Relaxed structures: NiSi2P3

In NiSi2P3, every Si atom was replaced by Ga, Ge or Sn. Each began in the structure of NiSi2P3, and the atoms and the lattice relaxed within its symmetry.

NiSi2P3 (Cm), relaxed in LDA (GPAW):
{"group": "Cm", "cell": {"a": 6.212, "b": 10.789, "c": 6.356, "beta": 109.05}, "sites": [["Ni", "4b", 0.1569, 0.1689, 0.0072], ["P", "2a", 0.0397, 0.5, 0.643], ["P", "2a", 0.0522, 0, 0.1176], ["P", "4b", 0.018, 0.3264, 0.1178], ["P", "4b", 0.0454, 0.1681, 0.6522], ["Si", "2a", 0.1447, 0, 0.4866], ["Si", "2a", 0.1712, 0.5, 0.0363], ["Si", "4b", 0.1611, 0.3308, 0.486]]}

NiSi2P3 (Cm), relaxed in SCAN (VASP):
{"group": "Cm", "cell": {"a": 6.241, "b": 10.847, "c": 6.398, "beta": 109.04}, "sites": [["Ni", "4b", 0.173, 0.1688, 0.9933], ["P", "2a", 0.2797, 0, 0.8797], ["P", "2a", 0.2907, 0.5, 0.358], ["P", "4b", 0.2861, 0.168, 0.3512], ["P", "4b", 0.3093, 0.3277, 0.8792], ["Si", "2a", 0.1596, 0.5, 0.9647], ["Si", "2a", 0.185, 0, 0.5132], ["Si", "4b", 0.1694, 0.3307, 0.5136]]}

NiGa2P3 (Cm), relaxed in PBEsol (VASP):
{"group": "Cm", "cell": {"a": 6.501, "b": 11.178, "c": 6.463, "beta": 109.84}, "sites": [["Ga", "2a", 0.1715, 0.5, 0.9913], ["Ga", "2a", 0.1729, 0, 0.4939], ["Ga", "4b", 0.1699, 0.329, 0.4986], ["Ni", "4b", 0.165, 0.1629, 0.9899], ["P", "2a", 0.2807, 0, 0.8822], ["P", "2a", 0.295, 0.5, 0.3757], ["P", "4b", 0.2895, 0.1664, 0.3472], ["P", "4b", 0.3108, 0.3172, 0.8878]]}

NiGa2P3 (Cm), relaxed in LDA (GPAW):
{"group": "Cm", "cell": {"a": 6.478, "b": 11.165, "c": 6.428, "beta": 109.62}, "sites": [["Ga", "2a", 0.1563, 0, 0.5038], ["Ga", "2a", 0.1593, 0.5, 0.0108], ["Ga", "4b", 0.1606, 0.3286, 0.501], ["Ni", "4b", 0.1651, 0.1637, 0.0111], ["P", "2a", 0.0352, 0.5, 0.6247], ["P", "2a", 0.0515, 0, 0.1136], ["P", "4b", 0.0167, 0.3164, 0.1101], ["P", "4b", 0.0418, 0.1661, 0.6564]]}

NiGa2P3 (Cm), relaxed in SCAN (VASP):
{"group": "Cm", "cell": {"a": 6.52, "b": 11.212, "c": 6.478, "beta": 109.66}, "sites": [["Ga", "2a", 0.172, 0, 0.4926], ["Ga", "2a", 0.1723, 0.5, 0.994], ["Ga", "4b", 0.1692, 0.3288, 0.4981], ["Ni", "4b", 0.1651, 0.1628, 0.9893], ["P", "2a", 0.2828, 0, 0.8809], ["P", "2a", 0.2953, 0.5, 0.3773], ["P", "4b", 0.2898, 0.1665, 0.3482], ["P", "4b", 0.3099, 0.3178, 0.887]]}

NiGe2P3 (Cm), relaxed in PBEsol (VASP):
{"group": "Cm", "cell": {"a": 6.409, "b": 11.085, "c": 6.547, "beta": 109.05}, "sites": [["Ge", "2a", 0.16, 0.5, 0.9639], ["Ge", "2a", 0.1849, 0, 0.5128], ["Ge", "4b", 0.1694, 0.329, 0.5145], ["Ni", "4b", 0.171, 0.1674, 0.9914], ["P", "2a", 0.2723, 0, 0.8885], ["P", "2a", 0.2906, 0.5, 0.3574], ["P", "4b", 0.2824, 0.1679, 0.3378], ["P", "4b", 0.3186, 0.3199, 0.89]]}

NiGe2P3 (Cm), relaxed in LDA (GPAW):
{"group": "Cm", "cell": {"a": 6.37, "b": 11.025, "c": 6.504, "beta": 109.1}, "sites": [["Ge", "2a", 0.145, 0, 0.4871], ["Ge", "2a", 0.1702, 0.5, 0.0365], ["Ge", "4b", 0.1606, 0.3291, 0.4857], ["Ni", "4b", 0.1592, 0.1674, 0.0086], ["P", "2a", 0.0396, 0.5, 0.6428], ["P", "2a", 0.0584, 0, 0.1103], ["P", "4b", 0.0109, 0.3194, 0.1089], ["P", "4b", 0.0481, 0.1678, 0.6634]]}

NiGe2P3 (Cm), relaxed in SCAN (VASP):
{"group": "Cm", "cell": {"a": 6.424, "b": 11.114, "c": 6.568, "beta": 109.03}, "sites": [["Ge", "2a", 0.1608, 0.5, 0.9661], ["Ge", "2a", 0.1852, 0, 0.5128], ["Ge", "4b", 0.1693, 0.3288, 0.5142], ["Ni", "4b", 0.1706, 0.1674, 0.9909], ["P", "2a", 0.2726, 0, 0.888], ["P", "2a", 0.2914, 0.5, 0.3591], ["P", "4b", 0.2825, 0.1678, 0.3379], ["P", "4b", 0.3178, 0.3201, 0.8891]]}

NiSn2P3 (Cm), relaxed in PBEsol (VASP):
{"group": "Cm", "cell": {"a": 6.754, "b": 11.686, "c": 6.905, "beta": 109.02}, "sites": [["Ni", "4b", 0.1683, 0.1665, 0.9868], ["P", "2a", 0.2598, 0, 0.9016], ["P", "2a", 0.2913, 0.5, 0.3618], ["P", "4b", 0.2761, 0.1668, 0.317], ["P", "4b", 0.3317, 0.3094, 0.9036], ["Sn", "2a", 0.1608, 0.5, 0.9644], ["Sn", "2a", 0.1898, 0, 0.5159], ["Sn", "4b", 0.1683, 0.3249, 0.5158]]}

NiSn2P3 (Cm), relaxed in LDA (GPAW):
{"group": "Cm", "cell": {"a": 6.694, "b": 11.589, "c": 6.848, "beta": 109.01}, "sites": [["Ni", "4b", 0.1618, 0.1665, 0.0131], ["P", "2a", 0.0387, 0.5, 0.6384], ["P", "2a", 0.0703, 0, 0.0977], ["P", "4b", 0.0542, 0.1668, 0.6834], ["P", "4b", 0.4985, 0.1906, 0.0962], ["Sn", "2a", 0.14, 0, 0.484], ["Sn", "2a", 0.1693, 0.5, 0.0356], ["Sn", "4b", 0.1618, 0.325, 0.4844]]}

NiSn2P3 (Cm), relaxed in SCAN (VASP):
{"group": "Cm", "cell": {"a": 6.777, "b": 11.733, "c": 6.947, "beta": 109.03}, "sites": [["Ni", "4b", 0.1687, 0.1662, 0.9879], ["P", "2a", 0.2598, 0, 0.9005], ["P", "2a", 0.2913, 0.5, 0.3622], ["P", "4b", 0.2761, 0.1668, 0.3179], ["P", "4b", 0.3312, 0.3091, 0.9025], ["Sn", "2a", 0.1618, 0.5, 0.9662], ["Sn", "2a", 0.189, 0, 0.5151], ["Sn", "4b", 0.1682, 0.3249, 0.5148]]}

NiGe2P3 (Cm), held on the lattice of NiSi2P3, relaxed in r2SCAN (VASP):
{"group": "Cm", "cell": {"a": 6.255, "b": 10.865, "c": 6.408, "beta": 109.07}, "sites": [["Ge", "2a", 0.1458, 0, 0.4874], ["Ge", "2a", 0.1706, 0.5, 0.0362], ["Ge", "4b", 0.1603, 0.3295, 0.4854], ["Ni", "4b", 0.1575, 0.1679, 0.0076], ["P", "2a", 0.0406, 0.5, 0.6438], ["P", "2a", 0.0577, 0, 0.1133], ["P", "4b", 0.0128, 0.3216, 0.1116], ["P", "4b", 0.0473, 0.1679, 0.6599]]}

NiGe2P3 (Cm), held on the lattice of NiSi2P3, relaxed in PBEsol (VASP):
{"group": "Cm", "cell": {"a": 6.242, "b": 10.844, "c": 6.403, "beta": 109.0}, "sites": [["Ge", "2a", 0.1463, 0, 0.4872], ["Ge", "2a", 0.1717, 0.5, 0.0389], ["Ge", "4b", 0.1609, 0.3299, 0.4843], ["Ni", "4b", 0.1561, 0.1681, 0.0074], ["P", "2a", 0.0421, 0.5, 0.6459], ["P", "2a", 0.0591, 0, 0.1124], ["P", "4b", 0.0103, 0.3213, 0.11], ["P", "4b", 0.0484, 0.1682, 0.6609]]}

NiGe2P3 (Cm), held on the lattice of NiSi2P3, relaxed in LDA (GPAW):
{"group": "Cm", "cell": {"a": 6.212, "b": 10.788, "c": 6.357, "beta": 109.04}, "sites": [["Ge", "2a", 0.1461, 0, 0.4872], ["Ge", "2a", 0.172, 0.5, 0.0396], ["Ge", "4b", 0.1608, 0.3299, 0.4845], ["Ni", "4b", 0.1566, 0.168, 0.0078], ["P", "2a", 0.0419, 0.5, 0.646], ["P", "2a", 0.0595, 0, 0.1112], ["P", "4b", 0.0097, 0.3206, 0.1088], ["P", "4b", 0.0486, 0.1681, 0.6619]]}

NiGe2P3 (Cm), held on the lattice of NiSi2P3, relaxed in SCAN (VASP):
{"group": "Cm", "cell": {"a": 6.241, "b": 10.846, "c": 6.398, "beta": 109.03}, "sites": [["Ge", "2a", 0.1461, 0, 0.4875], ["Ge", "2a", 0.171, 0.5, 0.0375], ["Ge", "4b", 0.1605, 0.3296, 0.4851], ["Ni", "4b", 0.1569, 0.1678, 0.0072], ["P", "2a", 0.0413, 0.5, 0.6447], ["P", "2a", 0.0589, 0, 0.1129], ["P", "4b", 0.0115, 0.3209, 0.1108], ["P", "4b", 0.0478, 0.1679, 0.6606]]}
